Relaxed structures: Ru2CoAl3

One point defect at a time was put into Ru2CoAl3: Al vacancy (8-fold site); Ru vacancy. The perfect cell has 24 atoms. Its lattice was held, and the atoms relaxed.

Ru2CoAl3 (P4/mmm), relaxed in LDA (VASP):
{"group": "P4/mmm", "cell": {"a": 2.914, "c": 8.727}, "sites": [["Al", "1d", 0.5, 0.5, 0.5], ["Al", "2h", 0.5, 0.5, 0.1586], ["Co", "1a", 0, 0, 0], ["Ru", "2g", 0, 0, 0.3267]]}

Ru2CoAl3 (P4/mmm), relaxed in MS0 (VASP):
{"group": "P4/mmm", "cell": {"a": 2.935, "c": 8.806}, "sites": [["Al", "1d", 0.5, 0.5, 0.5], ["Al", "2h", 0.5, 0.5, 0.161], ["Co", "1a", 0, 0, 0], ["Ru", "2g", 0, 0, 0.3267]]}

A neutral Al vacancy (8-fold site) in Ru2CoAl3 (P4/mmm), 24-atom cell, relaxed in r2SCAN (our DFT code):
{"group": "I4/mmm", "cell": {"a": 5.875, "c": 17.613}, "sites": [["Al", "2a", 0, 0, 0], ["Al", "4c", 0, 0.5, 0], ["Al", "4e", 0, 0, 0.1661], ["Al", "4e", 0, 0, 0.3275], ["Al", "8g", 0, 0.5, 0.1701], ["Co", "8f", 0.25, 0.25, 0.25], ["Ru", "16m", 0.2437, 0.2437, 0.415]]}

A neutral Al vacancy (8-fold site) in Ru2CoAl3 (P4/mmm), 24-atom cell, relaxed in PBEsol (our DFT code):
{"group": "I4/mmm", "cell": {"a": 5.868, "c": 17.569}, "sites": [["Al", "2a", 0, 0, 0], ["Al", "4c", 0, 0.5, 0], ["Al", "4e", 0, 0, 0.1662], ["Al", "4e", 0, 0, 0.3275], ["Al", "8g", 0, 0.5, 0.1701], ["Co", "8f", 0.25, 0.25, 0.25], ["Ru", "16m", 0.2434, 0.2434, 0.4153]]}

A neutral Al vacancy (8-fold site) in Ru2CoAl3 (P4/mmm), 24-atom cell, relaxed in LDA (VASP):
{"group": "I4/mmm", "cell": {"a": 5.828, "c": 17.454}, "sites": [["Al", "2a", 0, 0, 0], ["Al", "4c", 0, 0.5, 0], ["Al", "4e", 0, 0, 0.1666], ["Al", "4e", 0, 0, 0.3273], ["Al", "8g", 0, 0.5, 0.1705], ["Co", "8f", 0.25, 0.25, 0.25], ["Ru", "16m", 0.2435, 0.2435, 0.4152]]}

A neutral Al vacancy (8-fold site) in Ru2CoAl3 (P4/mmm), 24-atom cell, relaxed in MS0 (VASP):
{"group": "I4/mmm", "cell": {"a": 5.87, "c": 17.611}, "sites": [["Al", "2a", 0, 0, 0], ["Al", "4c", 0, 0.5, 0], ["Al", "4e", 0, 0, 0.1663], ["Al", "4e", 0, 0, 0.3283], ["Al", "8g", 0, 0.5, 0.1696], ["Co", "8f", 0.25, 0.25, 0.25], ["Ru", "16m", 0.244, 0.244, 0.4148]]}

A neutral Ru vacancy in Ru2CoAl3 (P4/mmm), 24-atom cell, relaxed in r2SCAN (our DFT code):
{"group": "I4mm", "cell": {"a": 5.875, "c": 17.613}, "sites": [["Al", "8c", 0.2486, 0.2486, 0.0811], ["Al", "8c", 0.2496, 0.2496, 0.7493], ["Al", "8c", 0.2499, 0.2499, 0.9199], ["Co", "2a", 0, 0, 0.0002], ["Co", "2a", 0, 0, 0.4999], ["Co", "4b", 0, 0.5, 0.0013], ["Ru", "2a", 0, 0, 0.336], ["Ru", "2a", 0, 0, 0.6632], ["Ru", "2a", 0, 0, 0.8362], ["Ru", "4b", 0, 0.5, 0.1635], ["Ru", "4b", 0, 0.5, 0.3352]]}

A neutral Ru vacancy in Ru2CoAl3 (P4/mmm), 24-atom cell, relaxed in PBEsol (our DFT code):
{"group": "I4mm", "cell": {"a": 5.868, "c": 17.569}, "sites": [["Al", "8c", 0.2473, 0.2473, 0.081], ["Al", "8c", 0.2483, 0.2483, 0.2489], ["Al", "8c", 0.2499, 0.2499, 0.9203], ["Co", "2a", 0, 0, 0.5005], ["Co", "2a", 0, 0, 0.9996], ["Co", "4b", 0, 0.5, 0.0016], ["Ru", "2a", 0, 0, 0.3366], ["Ru", "2a", 0, 0, 0.6634], ["Ru", "2a", 0, 0, 0.8354], ["Ru", "4b", 0, 0.5, 0.1635], ["Ru", "4b", 0, 0.5, 0.335]]}

A neutral Ru vacancy in Ru2CoAl3 (P4/mmm), 24-atom cell, relaxed in LDA (VASP):
{"group": "I4mm", "cell": {"a": 5.828, "c": 17.454}, "sites": [["Al", "8c", 0.2473, 0.2473, 0.0806], ["Al", "8c", 0.2482, 0.2482, 0.2489], ["Al", "8c", 0.2499, 0.2499, 0.9207], ["Co", "2a", 0, 0, 0.5005], ["Co", "2a", 0, 0, 0.9997], ["Co", "4b", 0, 0.5, 0.0016], ["Ru", "2a", 0, 0, 0.3366], ["Ru", "2a", 0, 0, 0.6633], ["Ru", "2a", 0, 0, 0.8355], ["Ru", "4b", 0, 0.5, 0.1634], ["Ru", "4b", 0, 0.5, 0.3351]]}

A neutral Ru vacancy in Ru2CoAl3 (P4/mmm), 24-atom cell, relaxed in MS0 (VASP):
{"group": "I4mm", "cell": {"a": 5.87, "c": 17.611}, "sites": [["Al", "8c", 0.2487, 0.2487, 0.0815], ["Al", "8c", 0.249, 0.249, 0.7494], ["Al", "8c", 0.2495, 0.2495, 0.9194], ["Co", "2a", 0, 0, 0], ["Co", "2a", 0, 0, 0.4996], ["Co", "4b", 0, 0.5, 0.0012], ["Ru", "2a", 0, 0, 0.3364], ["Ru", "2a", 0, 0, 0.663], ["Ru", "2a", 0, 0, 0.8361], ["Ru", "4b", 0, 0.5, 0.1635], ["Ru", "4b", 0, 0.5, 0.3353]]}
